Relaxed structures: MgCd2Zn2Te5

Biaxial strain was applied to MgCd2Zn2Te5 in the (001) plane. Positive strain is tensile. Indices refer to the conventional cell of the ordered crystal (Imm2). On the tetragonal axes of the simpler crystal in which Mg and Zn aren't told apart, (001) is of the type {001}. The atoms and the rest of the lattice relaxed, so that the only stress is the imposed one.

MgCd2Zn2Te5 (Imm2), -2% biaxial strain in the (001) plane, relaxed in PBEsol (VASP):
{"group": "Imm2", "cell": {"a": 4.358, "b": 4.364, "c": 32.535}, "sites": [["Cd", "2a", 0, 0, 0.3998], ["Cd", "2a", 0, 0, 0.5976], ["Mg", "2a", 0, 0, 0.2028], ["Te", "2b", 0, 0.5, 0.1509], ["Te", "2b", 0, 0.5, 0.3465], ["Te", "2b", 0, 0.5, 0.5443], ["Te", "2b", 0, 0.5, 0.7552], ["Te", "2b", 0, 0.5, 0.9533], ["Zn", "2a", 0, 0, 0.801], ["Zn", "2a", 0, 0, 0.9987]]}

MgCd2Zn2Te5 (Imm2), -1% biaxial strain in the (001) plane, relaxed in PBEsol (VASP):
{"group": "Imm2", "cell": {"a": 4.403, "b": 4.409, "c": 32.149}, "sites": [["Cd", "2a", 0, 0, 0.3998], ["Cd", "2a", 0, 0, 0.5975], ["Mg", "2a", 0, 0, 0.2028], ["Te", "2b", 0, 0.5, 0.1509], ["Te", "2b", 0, 0.5, 0.3465], ["Te", "2b", 0, 0.5, 0.5442], ["Te", "2b", 0, 0.5, 0.7552], ["Te", "2b", 0, 0.5, 0.9533], ["Zn", "2a", 0, 0, 0.801], ["Zn", "2a", 0, 0, 0.9987]]}

MgCd2Zn2Te5 (Imm2), +1% biaxial strain in the (001) plane, relaxed in PBEsol (VASP):
{"group": "Imm2", "cell": {"a": 4.492, "b": 4.498, "c": 31.356}, "sites": [["Cd", "2b", 0, 0.5, 0.3998], ["Cd", "2b", 0, 0.5, 0.5976], ["Mg", "2b", 0, 0.5, 0.2028], ["Te", "2a", 0, 0, 0.151], ["Te", "2a", 0, 0, 0.3465], ["Te", "2a", 0, 0, 0.5442], ["Te", "2a", 0, 0, 0.7552], ["Te", "2a", 0, 0, 0.9533], ["Zn", "2b", 0, 0.5, 0.8009], ["Zn", "2b", 0, 0.5, 0.9987]]}

MgCd2Zn2Te5 (Imm2), +2% biaxial strain in the (001) plane, relaxed in PBEsol (VASP):
{"group": "Imm2", "cell": {"a": 4.536, "b": 4.542, "c": 30.945}, "sites": [["Cd", "2b", 0, 0.5, 0.3998], ["Cd", "2b", 0, 0.5, 0.5975], ["Mg", "2b", 0, 0.5, 0.2028], ["Te", "2a", 0, 0, 0.151], ["Te", "2a", 0, 0, 0.3465], ["Te", "2a", 0, 0, 0.5442], ["Te", "2a", 0, 0, 0.7552], ["Te", "2a", 0, 0, 0.9534], ["Zn", "2b", 0, 0.5, 0.8009], ["Zn", "2b", 0, 0.5, 0.9987]]}

MgCd2Zn2Te5 (Imm2), +2% biaxial strain in the (001) plane, other dimensions held, relaxed in PBEsol (VASP):
{"group": "Imm2", "cell": {"a": 4.536, "b": 4.542, "c": 31.76}, "sites": [["Cd", "2a", 0, 0, 0.3998], ["Cd", "2a", 0, 0, 0.5975], ["Mg", "2a", 0, 0, 0.2028], ["Te", "2b", 0, 0.5, 0.1508], ["Te", "2b", 0, 0.5, 0.3466], ["Te", "2b", 0, 0.5, 0.5442], ["Te", "2b", 0, 0.5, 0.7553], ["Te", "2b", 0, 0.5, 0.9532], ["Zn", "2a", 0, 0, 0.801], ["Zn", "2a", 0, 0, 0.9987]]}
